Relaxed structures: NpSn3

In NpSn3, every Np atom was replaced by Mg, Y or La. Each began in the structure of NpSn3, and the atoms and the lattice relaxed within its symmetry.

NpSn3 (P4/mmm), spin-polarized, relaxed in LDA (our DFT code):
{"group": "P4/mmm", "cell": {"a": 4.537, "c": 4.492}, "sites": [["Np", "1a", 0, 0, 0], ["Sn", "1c", 0.5, 0.5, 0], ["Sn", "2e", 0, 0.5, 0.5]]}

NpSn3 (P4/mmm), spin-polarized, relaxed in MS1 (VASP):
{"group": "P4/mmm", "cell": {"a": 4.579, "c": 4.526}, "sites": [["Np", "1a", 0, 0, 0], ["Sn", "1c", 0.5, 0.5, 0], ["Sn", "2e", 0, 0.5, 0.5]]}

NpSn3 (P4/mmm), spin-polarized, relaxed in HSE06 (our DFT code):
{"group": "P4/mmm", "cell": {"a": 4.682, "c": 4.725}, "sites": [["Np", "1a", 0, 0, 0], ["Sn", "1c", 0.5, 0.5, 0], ["Sn", "2e", 0, 0.5, 0.5]]}

MgSn3 (P4/mmm), relaxed in PBEsol (our DFT code):
{"group": "P4/mmm", "cell": {"a": 4.669, "c": 4.582}, "sites": [["Mg", "1a", 0, 0, 0], ["Sn", "1c", 0.5, 0.5, 0], ["Sn", "2e", 0, 0.5, 0.5]]}

MgSn3 (P4/mmm), relaxed in LDA (our DFT code):
{"group": "P4/mmm", "cell": {"a": 4.639, "c": 4.512}, "sites": [["Mg", "1a", 0, 0, 0], ["Sn", "1c", 0.5, 0.5, 0], ["Sn", "2e", 0, 0.5, 0.5]]}

MgSn3 (P4/mmm), relaxed in r2SCAN (our DFT code):
{"group": "P4/mmm", "cell": {"a": 4.728, "c": 4.552}, "sites": [["Mg", "1a", 0, 0, 0], ["Sn", "1c", 0.5, 0.5, 0], ["Sn", "2e", 0, 0.5, 0.5]]}

MgSn3 (P4/mmm), relaxed in MS1 (VASP):
{"group": "P4/mmm", "cell": {"a": 4.772, "c": 4.393}, "sites": [["Mg", "1a", 0, 0, 0], ["Sn", "1c", 0.5, 0.5, 0], ["Sn", "2e", 0, 0.5, 0.5]]}

MgSn3 (P4/mmm), relaxed in HSE06 (our DFT code):
{"group": "P4/mmm", "cell": {"a": 4.722, "c": 4.59}, "sites": [["Mg", "1a", 0, 0, 0], ["Sn", "1c", 0.5, 0.5, 0], ["Sn", "2e", 0, 0.5, 0.5]]}

YSn3 (P4/mmm), relaxed in PBEsol (our DFT code):
{"group": "P4/mmm", "cell": {"a": 4.616, "c": 4.701}, "sites": [["Sn", "1c", 0.5, 0.5, 0], ["Sn", "2e", 0, 0.5, 0.5], ["Y", "1a", 0, 0, 0]]}

YSn3 (P4/mmm), relaxed in LDA (our DFT code):
{"group": "P4/mmm", "cell": {"a": 4.572, "c": 4.654}, "sites": [["Sn", "1c", 0.5, 0.5, 0], ["Sn", "2e", 0, 0.5, 0.5], ["Y", "1a", 0, 0, 0]]}

YSn3 (P4/mmm), relaxed in r2SCAN (our DFT code):
{"group": "P4/mmm", "cell": {"a": 4.665, "c": 4.755}, "sites": [["Sn", "1c", 0.5, 0.5, 0], ["Sn", "2e", 0, 0.5, 0.5], ["Y", "1a", 0, 0, 0]]}

YSn3 (P4/mmm), relaxed in MS1 (VASP):
{"group": "P4/mmm", "cell": {"a": 4.664, "c": 4.678}, "sites": [["Sn", "1c", 0.5, 0.5, 0], ["Sn", "2e", 0, 0.5, 0.5], ["Y", "1a", 0, 0, 0]]}

YSn3 (P4/mmm), relaxed in HSE06 (our DFT code):
{"group": "P4/mmm", "cell": {"a": 4.668, "c": 4.729}, "sites": [["Sn", "1c", 0.5, 0.5, 0], ["Sn", "2e", 0, 0.5, 0.5], ["Y", "1a", 0, 0, 0]]}

LaSn3 (started in Pm-3m), relaxed in MS1 (VASP):
{"group": "P4/mmm", "cell": {"a": 4.747, "c": 4.755}, "sites": [["La", "1a", 0, 0, 0], ["Sn", "1c", 0.5, 0.5, 0], ["Sn", "2e", 0, 0.5, 0.5]]}

YSn3 (P4/mmm), held on the lattice of NpSn3, relaxed in PBEsol (our DFT code):
{"group": "P4/mmm", "cell": {"a": 4.586, "c": 4.534}, "sites": [["Sn", "1c", 0.5, 0.5, 0], ["Sn", "2e", 0, 0.5, 0.5], ["Y", "1a", 0, 0, 0]]}

YSn3 (P4/mmm), held on the lattice of NpSn3, relaxed in LDA (our DFT code):
{"group": "P4/mmm", "cell": {"a": 4.538, "c": 4.491}, "sites": [["Sn", "1c", 0.5, 0.5, 0], ["Sn", "2e", 0, 0.5, 0.5], ["Y", "1a", 0, 0, 0]]}

YSn3 (P4/mmm), held on the lattice of NpSn3, relaxed in r2SCAN (our DFT code):
{"group": "P4/mmm", "cell": {"a": 4.695, "c": 4.649}, "sites": [["Sn", "1c", 0.5, 0.5, 0], ["Sn", "2e", 0, 0.5, 0.5], ["Y", "1a", 0, 0, 0]]}

YSn3 (P4/mmm), held on the lattice of NpSn3, relaxed in MS1 (VASP):
{"group": "P4/mmm", "cell": {"a": 4.582, "c": 4.521}, "sites": [["Sn", "1c", 0.5, 0.5, 0], ["Sn", "2e", 0, 0.5, 0.5], ["Y", "1a", 0, 0, 0]]}

YSn3 (P4/mmm), held on the lattice of NpSn3, relaxed in HSE06 (our DFT code):
{"group": "P4/mmm", "cell": {"a": 4.683, "c": 4.723}, "sites": [["Sn", "1c", 0.5, 0.5, 0], ["Sn", "2e", 0, 0.5, 0.5], ["Y", "1a", 0, 0, 0]]}
